Relaxed structures: Rb4NaAgLi2Te4

In Rb4NaAgLi2Te4, every Ag atom was replaced by K or In. Each began in the structure of Rb4NaAgLi2Te4, and the atoms and the lattice relaxed within its symmetry.

Rb4NaAgLi2Te4 (I-42m), relaxed in TPSSh (VASP):
{"group": "I-42m", "cell": {"a": 7.125, "c": 16.214}, "sites": [["Ag", "2a", 0, 0, 0], ["Li", "4c", 0, 0.5, 0], ["Na", "2b", 0, 0, 0.5], ["Rb", "8i", 0.2475, 0.2475, 0.1665], ["Te", "8i", 0.243, 0.243, 0.9022]]}

Rb4NaAgLi2Te4 (I-42m), relaxed in WC (SIESTA):
{"group": "I-42m", "cell": {"a": 6.989, "c": 16.044}, "sites": [["Ag", "2a", 0, 0, 0], ["Li", "4c", 0, 0.5, 0], ["Na", "2b", 0, 0, 0.5], ["Rb", "8i", 0.2482, 0.2482, 0.1668], ["Te", "8i", 0.2427, 0.2427, 0.8995]]}

Rb4KNaLi2Te4 (I-42m), relaxed in HSE06 (VASP):
{"group": "I-42m", "cell": {"a": 7.344, "c": 16.657}, "sites": [["K", "2a", 0, 0, 0], ["Li", "4c", 0, 0.5, 0], ["Na", "2b", 0, 0, 0.5], ["Rb", "8i", 0.2493, 0.2493, 0.6714], ["Te", "8i", 0.2385, 0.2385, 0.3946]]}

Rb4KNaLi2Te4 (I-42m), relaxed in TPSSh (VASP):
{"group": "I-42m", "cell": {"a": 7.372, "c": 16.675}, "sites": [["K", "2a", 0, 0, 0], ["Li", "4c", 0, 0.5, 0], ["Na", "2b", 0, 0, 0.5], ["Rb", "8i", 0.2493, 0.2493, 0.6706], ["Te", "8i", 0.2386, 0.2386, 0.3949]]}

Rb4KNaLi2Te4 (I-42m), relaxed in WC (SIESTA):
{"group": "I-42m", "cell": {"a": 7.211, "c": 16.62}, "sites": [["K", "2a", 0, 0, 0], ["Li", "4c", 0, 0.5, 0], ["Na", "2b", 0, 0, 0.5], ["Rb", "8i", 0.2496, 0.2496, 0.1717], ["Te", "8i", 0.2391, 0.2391, 0.3925]]}

Rb4NaInLi2Te4 (I-42m), relaxed in r2SCAN (GPAW):
{"group": "I-42m", "cell": {"a": 7.313, "c": 16.537}, "sites": [["In", "2a", 0, 0, 0], ["Li", "4c", 0, 0.5, 0], ["Na", "2b", 0, 0, 0.5], ["Rb", "8i", 0.2416, 0.2416, 0.1689], ["Te", "8i", 0.2383, 0.2383, 0.3942]]}

Rb4NaInLi2Te4 (I-42m), relaxed in HSE06 (VASP):
{"group": "I-42m", "cell": {"a": 7.312, "c": 16.61}, "sites": [["In", "2a", 0, 0, 0], ["Li", "4c", 0, 0.5, 0], ["Na", "2b", 0, 0, 0.5], ["Rb", "8i", 0.2431, 0.2431, 0.1694], ["Te", "8i", 0.2383, 0.2383, 0.3947]]}

Rb4NaInLi2Te4 (I-42m), relaxed in WC (SIESTA):
{"group": "I-42m", "cell": {"a": 7.179, "c": 16.573}, "sites": [["In", "2a", 0, 0, 0], ["Li", "4c", 0, 0.5, 0], ["Na", "2b", 0, 0, 0.5], ["Rb", "8i", 0.2428, 0.2428, 0.1694], ["Te", "8i", 0.2381, 0.2381, 0.3921]]}

Rb4KNaLi2Te4 (I-42m), held on the lattice of Rb4NaAgLi2Te4, relaxed in PBEsol (GPAW):
{"group": "I-42m", "cell": {"a": 7.002, "c": 16.022}, "sites": [["K", "2a", 0, 0, 0], ["Li", "4c", 0, 0.5, 0], ["Na", "2b", 0, 0, 0.5], ["Rb", "8i", 0.246, 0.246, 0.1718], ["Te", "8i", 0.2383, 0.2383, 0.3914]]}

Rb4KNaLi2Te4 (I-42m), held on the lattice of Rb4NaAgLi2Te4, relaxed in HSE06 (VASP):
{"group": "I-42m", "cell": {"a": 7.108, "c": 16.217}, "sites": [["K", "2a", 0, 0, 0], ["Li", "4c", 0, 0.5, 0], ["Na", "2b", 0, 0, 0.5], ["Rb", "8i", 0.2468, 0.2468, 0.1718], ["Te", "8i", 0.2378, 0.2378, 0.3926]]}

Rb4KNaLi2Te4 (I-42m), held on the lattice of Rb4NaAgLi2Te4, relaxed in TPSSh (VASP):
{"group": "I-42m", "cell": {"a": 7.125, "c": 16.222}, "sites": [["K", "2a", 0, 0, 0], ["Li", "4c", 0, 0.5, 0], ["Na", "2b", 0, 0, 0.5], ["Rb", "8i", 0.2466, 0.2466, 0.1712], ["Te", "8i", 0.2379, 0.2379, 0.3927]]}

Rb4KNaLi2Te4 (I-42m), held on the lattice of Rb4NaAgLi2Te4, relaxed in WC (SIESTA):
{"group": "I-42m", "cell": {"a": 6.989, "c": 16.045}, "sites": [["K", "2a", 0, 0, 0], ["Li", "4c", 0, 0.5, 0], ["Na", "2b", 0, 0, 0.5], ["Rb", "8i", 0.2459, 0.2459, 0.1714], ["Te", "8i", 0.2383, 0.2383, 0.3907]]}
